Relaxed structures: Na2PtC2

Films of Na2PtC2 with (11-20) faces were cut to different thicknesses. Each has the bulk's composition, and bare surfaces. Indices refer to the conventional cell of the ordered crystal (P-3m1). The in-plane lattice was held at the bulk's, and all atoms relaxed.

Na2PtC2 (P-3m1), relaxed in r2SCAN (VASP):
{"group": "P-3m1", "cell": {"a": 4.48, "c": 5.185}, "sites": [["C", "2c", 0, 0, 0.3778], ["Na", "2d", "1/3", "2/3", 0.7295], ["Pt", "1a", 0, 0, 0]]}

Na2PtC2 (P-3m1), relaxed in PBE (GPAW):
{"group": "P-3m1", "cell": {"a": 4.549, "c": 5.209}, "sites": [["C", "2c", 0, 0, 0.3777], ["Na", "2d", "1/3", "2/3", 0.7302], ["Pt", "1a", 0, 0, 0]]}

The (11-20) surface of Na2PtC2 (P-3m1), 4.5 Å film, relaxed in r2SCAN (VASP):
10
Lattice="5.1857 0 0 0 7.758 0 0 0 15.2746" pbc="T T F"
Na 1.535 1.565 6.436
Na 3.651 6.193 6.436
C 3.226 3.848 6.949
C 1.96 3.91 6.949
Pt 0 3.879 6.965
Pt 0 0 8.309
C 1.96 0.031 8.326
C 3.226 7.727 8.326
Na 3.651 2.314 8.839
Na 1.535 5.444 8.839

The (11-20) surface of Na2PtC2 (P-3m1), 4.5 Å film, relaxed in PBE (GPAW):
10
Lattice="5.2088 0 0 0 7.8796 0 0 0 15.2746" pbc="T T F"
Na 1.514 1.574 6.474
Na 3.695 6.306 6.474
Pt 0 3.94 6.893
C 3.241 3.913 6.882
C 1.968 3.967 6.882
Pt 0 0 8.381
C 1.968 0.027 8.393
C 3.241 7.853 8.393
Na 3.695 2.366 8.8
Na 1.514 5.514 8.8

The (11-20) surface of Na2PtC2 (P-3m1), 6.8 Å film, relaxed in r2SCAN (VASP):
15
Lattice="5.1857 0 0 0 7.758 0 0 0 17.5493" pbc="T T F"
C 3.224 3.818 6.489
Pt 0 3.879 6.475
C 1.961 3.94 6.489
Na 1.578 1.552 6.743
Na 3.608 6.206 6.743
Pt 0 0 8.775
C 3.227 0.031 8.775
Na 3.943 2.741 8.775
Na 1.242 5.017 8.775
C 1.958 7.727 8.775
Na 1.578 1.552 10.807
Na 3.608 6.206 10.807
C 3.224 3.818 11.06
Pt 0 3.879 11.075
C 1.961 3.94 11.06

The (11-20) surface of Na2PtC2 (P-3m1), 6.8 Å film, relaxed in PBE (GPAW):
15
Lattice="5.2088 0 0 0 7.8796 0 0 0 17.5493" pbc="T T F"
Pt 0 3.94 6.43
C 3.24 3.885 6.449
C 1.969 3.995 6.449
Na 1.576 1.582 6.732
Na 3.633 6.298 6.732
Pt 0 0 8.775
C 3.242 0.029 8.775
Na 3.983 2.798 8.775
Na 1.226 5.082 8.775
C 1.967 7.851 8.775
Na 1.576 1.582 10.817
Na 3.633 6.298 10.817
Pt 0 3.94 11.119
C 3.24 3.885 11.1
C 1.969 3.995 11.1

The (11-20) surface of Na2PtC2 (P-3m1), 9.1 Å film, relaxed in r2SCAN (VASP):
20
Lattice="5.1857 0 0 0 7.758 0 0 0 19.824" pbc="T T F"
Na 1.618 1.559 6.654
C 3.224 3.816 6.685
Pt 0 3.879 6.679
C 1.962 3.942 6.685
Na 3.568 6.199 6.654
Pt 0 0 8.587
C 3.227 0.021 8.61
C 1.959 7.737 8.61
Na 3.87 2.644 8.906
Na 1.315 5.114 8.906
Na 1.315 1.235 10.918
Na 3.87 6.523 10.918
Pt 0 3.879 11.237
C 1.959 3.858 11.214
C 3.227 3.9 11.214
Pt 0 0 13.145
C 1.962 0.063 13.139
C 3.224 7.695 13.139
Na 3.568 2.32 13.17
Na 1.618 5.438 13.17

The (11-20) surface of Na2PtC2 (P-3m1), 9.1 Å film, relaxed in PBE (GPAW):
20
Lattice="5.2088 0 0 0 7.8796 0 0 0 19.824" pbc="T T F"
Na 1.619 1.584 6.628
Pt 0 3.94 6.588
C 3.239 3.883 6.599
C 1.969 3.997 6.599
Na 3.59 6.295 6.628
Pt 0 0 8.577
C 3.242 0.02 8.597
C 1.967 7.86 8.597
Na 3.906 2.698 8.859
Na 1.303 5.182 8.859
Na 1.303 1.242 10.965
Na 3.906 6.638 10.965
Pt 0 3.94 11.247
C 1.967 3.92 11.227
C 3.242 3.96 11.227
Pt 0 0 13.235
C 1.969 0.057 13.225
Na 3.59 2.356 13.196
Na 1.619 5.524 13.196
C 3.239 7.822 13.225
